Relaxed structures: InNbO4

Biaxial strain was applied to InNbO4 in the (001) plane. Positive strain is tensile. The atoms and the rest of the lattice relaxed, so that the only stress is the imposed one.

InNbO4 (P2/c), -2% biaxial strain in the (001) plane, relaxed in HSE06 (VASP):
{"group": "P2/c", "cell": {"a": 4.75, "b": 5.674, "c": 5.239, "beta": 91.43}, "sites": [["In", "2e", 0, 0.1788, 0.75], ["Nb", "2f", 0.5, 0.3263, 0.25], ["O", "4g", 0.2406, 0.1196, 0.099], ["O", "4g", 0.2843, 0.3956, 0.559]]}

InNbO4 (P2/c), -2% biaxial strain in the (001) plane, relaxed in PBEsol (VASP):
{"group": "P2/c", "cell": {"a": 4.754, "b": 5.681, "c": 5.245, "beta": 91.36}, "sites": [["In", "2e", 0, 0.1786, 0.75], ["Nb", "2f", 0.5, 0.3266, 0.25], ["O", "4g", 0.2407, 0.1178, 0.098], ["O", "4g", 0.2831, 0.3969, 0.5591]]}

InNbO4 (P2/c), -2% biaxial strain in the (001) plane, relaxed in r2SCAN (VASP):
{"group": "P2/c", "cell": {"a": 4.765, "b": 5.687, "c": 5.255, "beta": 91.36}, "sites": [["In", "2e", 0, 0.1797, 0.75], ["Nb", "2f", 0.5, 0.3247, 0.25], ["O", "4g", 0.2406, 0.1172, 0.0976], ["O", "4g", 0.2826, 0.3966, 0.5583]]}

InNbO4 (P2/c), -1% biaxial strain in the (001) plane, relaxed in HSE06 (VASP):
{"group": "P2/c", "cell": {"a": 4.799, "b": 5.732, "c": 5.19, "beta": 91.26}, "sites": [["In", "2e", 0, 0.1797, 0.75], ["Nb", "2f", 0.5, 0.3248, 0.25], ["O", "4g", 0.2406, 0.1204, 0.0996], ["O", "4g", 0.2856, 0.3961, 0.5605]]}

InNbO4 (P2/c), -1% biaxial strain in the (001) plane, relaxed in PBEsol (VASP):
{"group": "P2/c", "cell": {"a": 4.802, "b": 5.739, "c": 5.195, "beta": 91.17}, "sites": [["In", "2e", 0, 0.1795, 0.75], ["Nb", "2f", 0.5, 0.3251, 0.25], ["O", "4g", 0.2406, 0.1186, 0.0988], ["O", "4g", 0.2845, 0.3976, 0.5608]]}

InNbO4 (P2/c), -1% biaxial strain in the (001) plane, relaxed in r2SCAN (VASP):
{"group": "P2/c", "cell": {"a": 4.814, "b": 5.745, "c": 5.206, "beta": 91.18}, "sites": [["In", "2e", 0, 0.1805, 0.75], ["Nb", "2f", 0.5, 0.3232, 0.25], ["O", "4g", 0.2406, 0.118, 0.0983], ["O", "4g", 0.284, 0.3972, 0.5599]]}

InNbO4 (P2/c), +1% biaxial strain in the (001) plane, relaxed in HSE06 (VASP):
{"group": "P2/c", "cell": {"a": 4.896, "b": 5.848, "c": 5.097, "beta": 91.02}, "sites": [["In", "2e", 0, 0.1823, 0.75], ["Nb", "2f", 0.5, 0.3221, 0.25], ["O", "4g", 0.2409, 0.1223, 0.1002], ["O", "4g", 0.2881, 0.3971, 0.5626]]}

InNbO4 (P2/c), +1% biaxial strain in the (001) plane, relaxed in PBEsol (VASP):
{"group": "P2/c", "cell": {"a": 4.899, "b": 5.855, "c": 5.097, "beta": 90.87}, "sites": [["In", "2e", 0, 0.1817, 0.75], ["Nb", "2f", 0.5, 0.3223, 0.25], ["O", "4g", 0.2407, 0.1203, 0.1], ["O", "4g", 0.2871, 0.3987, 0.5637]]}

InNbO4 (P2/c), +1% biaxial strain in the (001) plane, relaxed in r2SCAN (VASP):
{"group": "P2/c", "cell": {"a": 4.911, "b": 5.861, "c": 5.11, "beta": 90.89}, "sites": [["In", "2e", 0, 0.1826, 0.75], ["Nb", "2f", 0.5, 0.3206, 0.25], ["O", "4g", 0.2407, 0.1199, 0.0993], ["O", "4g", 0.2867, 0.398, 0.5626]]}

InNbO4 (P2/c), +2% biaxial strain in the (001) plane, relaxed in HSE06 (VASP):
{"group": "P2/c", "cell": {"a": 4.944, "b": 5.906, "c": 5.051, "beta": 90.96}, "sites": [["In", "2e", 0, 0.1841, 0.75], ["Nb", "2f", 0.5, 0.3209, 0.25], ["O", "4g", 0.2411, 0.1234, 0.1002], ["O", "4g", 0.2892, 0.3975, 0.5635]]}

InNbO4 (P2/c), +2% biaxial strain in the (001) plane, relaxed in PBEsol (VASP):
{"group": "P2/c", "cell": {"a": 4.948, "b": 5.913, "c": 5.05, "beta": 90.77}, "sites": [["In", "2e", 0, 0.1832, 0.75], ["Nb", "2f", 0.5, 0.3211, 0.25], ["O", "4g", 0.2408, 0.1214, 0.1003], ["O", "4g", 0.2884, 0.3992, 0.5649]]}

InNbO4 (P2/c), +2% biaxial strain in the (001) plane, relaxed in r2SCAN (VASP):
{"group": "P2/c", "cell": {"a": 4.96, "b": 5.919, "c": 5.064, "beta": 90.8}, "sites": [["In", "2e", 0, 0.1841, 0.75], ["Nb", "2f", 0.5, 0.3193, 0.25], ["O", "4g", 0.2409, 0.121, 0.0994], ["O", "4g", 0.2879, 0.3983, 0.5636]]}

InNbO4 (P2/c), +2% biaxial strain in the (001) plane, other dimensions held, relaxed in HSE06 (VASP):
{"group": "P2/c", "cell": {"a": 4.944, "b": 5.906, "c": 5.143, "beta": 91.14}, "sites": [["In", "2e", 0, 0.1816, 0.75], ["Nb", "2f", 0.5, 0.3237, 0.25], ["O", "4g", 0.2405, 0.1261, 0.1008], ["O", "4g", 0.2907, 0.3948, 0.5628]]}

InNbO4 (P2/c), +2% biaxial strain in the (001) plane, other dimensions held, relaxed in PBEsol (VASP):
{"group": "P2/c", "cell": {"a": 4.948, "b": 5.913, "c": 5.145, "beta": 91.03}, "sites": [["In", "2e", 0, 0.1804, 0.75], ["Nb", "2f", 0.5, 0.3244, 0.25], ["O", "4g", 0.24, 0.1245, 0.101], ["O", "4g", 0.2901, 0.3961, 0.5642]]}

InNbO4 (P2/c), +2% biaxial strain in the (001) plane, other dimensions held, relaxed in r2SCAN (VASP):
{"group": "P2/c", "cell": {"a": 4.96, "b": 5.919, "c": 5.158, "beta": 91.04}, "sites": [["In", "2e", 0, 0.1816, 0.75], ["Nb", "2f", 0.5, 0.3223, 0.25], ["O", "4g", 0.2402, 0.1237, 0.1001], ["O", "4g", 0.2894, 0.3954, 0.5629]]}
